Crystal record: AlTaN2O (Cc)

AlTaN2O was built from AlNbN2O (Cc; itself made from Si2N2O by substitution) by replacing Nb by Ta.

How was it computed?
We optimised the atoms and lattice with plane-wave PBE in VASP, keeping the symmetry. We then ran the hybrid HSE06@PBE (GPAW) on the result. For comparison we relaxed it with the machine-learned potential MACE-MPA-0.

Computing times, on virtual CPUs of a shared server
Method | k-points | One run
PBE (VASP) | 5×5×5 | not given
SCAN (VASP) | 5×5×5 | not given
HSE06@PBE (GPAW) | 3×3×3 | 4.7 min on 4 CPUs
MACE-MPA-0 | n/a | under 1 s on 1 CPU
One run is the wall time to compute the 10-atom cell from scratch, at fixed geometry with those k-points, plus any analysis of its bands, orbitals and charges, which differs between methods.

In PBE, the valence edge lies off the points of symmetry and was only roughly located, which at times puts the hole mass 10% or more off.

What does the calculation predict?
Property | Method and value
Band gap (eV) | PBE gives 3.03, HSE06@PBE gives 4.44
Formation energy (eV/atom) | PBE gives −1.629, MACE-MPA-0 gives −1.674
Volume per atom (Å³) | PBE gives 16.59, MACE-MPA-0 gives 16.45
Bulk modulus (GPa) | MACE-MPA-0 gives 101
Harmonic-mean electron mass (m_e) | PBE gives 2.863
Harmonic-mean hole mass (m_e) | PBE gives 2.09

In PBE the gap is indirect; the valence edge is mainly N p and O p; the conduction edge is mainly Ta d.

What is known of its stability?
At 0 K, MACE-MPA-0 finds no imaginary vibration in a supercell of 80 atoms.

Where are the atoms?
data_AlTaN2O
_symmetry_space_group_name_H-M 'Cc'
_symmetry_Int_Tables_number 9
_cell_length_a 9.965
_cell_length_b 6.105
_cell_length_c 5.455
_cell_angle_alpha 90
_cell_angle_beta 90.99
_cell_angle_gamma 90
loop_
_atom_site_label
_atom_site_fract_x
_atom_site_fract_y
_atom_site_fract_z
N1 0.2279 0.1251 0.8835
N2 0.2753 0.3851 0.3969
O1 0.4956 0.6941 0.2676
Al1 0.3217 0.6406 0.2292
Ta1 0.1795 0.1562 0.23

Ta has 3 N at 1.91 to 1.97 and 1 O at 1.86 Å; Al has 3 N at 1.87 to 1.91 and 1 O at 1.77 Å.